Relaxed structures: TaNbO3

One point defect at a time was put into TaNbO3: O vacancy (next to 1 Nb and 2 Ta); O interstitial. The perfect cell has 30 atoms. Its lattice was held, and the atoms relaxed.

A neutral O vacancy (next to 1 Nb and 2 Ta) in TaNbO3 (Cm), 30-atom cell, relaxed in PBEsol (VASP):
29
Lattice="-5.8375 -4.2294 0.0264 5.8375 -4.2294 -0.0264 -2.8765 0 6.885" pbc="T T T"
O 1.743 -2.807 1.043
Ta -2.39 -5.639 1.062
O 1.834 -5.639 1.056
O -4.095 -4.242 1.069
Ta 3.539 -4.246 1.063
Ta -2.299 -2.803 1.089
O -0.923 -7.027 1.421
O -0.923 -4.252 1.421
Nb 0.846 -7.048 2.431
Nb 0.846 -4.231 2.431
Nb 0.798 -1.41 2.445
O -2.908 -5.639 3.072
O 2.963 -4.219 3.062
O -2.875 -2.83 3.088
O 0.031 -5.639 3.8
O -5.823 -4.22 3.835
O 0.014 -2.829 3.808
Ta -3.733 -7.041 4.431
Ta -3.733 -4.237 4.431
Ta -3.713 -1.41 4.433
O -2.009 -7.032 5.47
O -2.009 -4.246 5.47
O -1.988 -1.41 5.461
O -4.645 -5.639 5.839
Nb -0.517 -5.639 5.791
Nb -6.373 -4.208 5.837
O 1.241 -4.225 5.83
Nb -0.536 -2.841 5.811
O -4.596 -2.824 5.856

A neutral O interstitial in TaNbO3 (Cm), 30-atom cell, relaxed in PBEsol (VASP):
31
Lattice="-5.8375 -4.2294 0.0264 5.8375 -4.2294 -0.0264 -2.8765 0 6.885" pbc="T T T"
O 0.068 -1.904 0.339
Ta -2.381 -5.666 1.021
O 1.835 -5.668 1.011
O -4.017 -4.195 1.016
Ta 3.538 -4.194 1.048
Ta -2.307 -2.899 1.105
O 1.936 -2.942 1.249
O -0.903 -4.318 1.44
O -0.904 -7.018 1.473
O -1.308 -1.359 2.108
Nb 0.65 -1.431 2.177
Nb 0.884 -7.005 2.377
Nb 0.83 -4.404 2.387
O -3.171 -5.665 3.104
O -2.899 -3.001 3.052
O 2.788 -4.153 3.165
O 0.468 -2.812 3.71
O -5.477 -4.286 3.778
O 0.167 -5.666 3.873
Ta -3.581 -1.535 4.463
Ta -3.534 -4.207 4.569
Ta -3.554 -7.045 4.686
O -1.639 -1.282 4.944
O -1.739 -4.48 5.264
O -1.81 -7.075 5.466
Nb -6.168 -4.287 5.788
Nb -0.272 -5.648 5.868
O 1.499 -4.307 5.856
O -4.572 -2.904 5.859
O -4.332 -5.586 5.955
Nb -1.463 -2.764 6.174
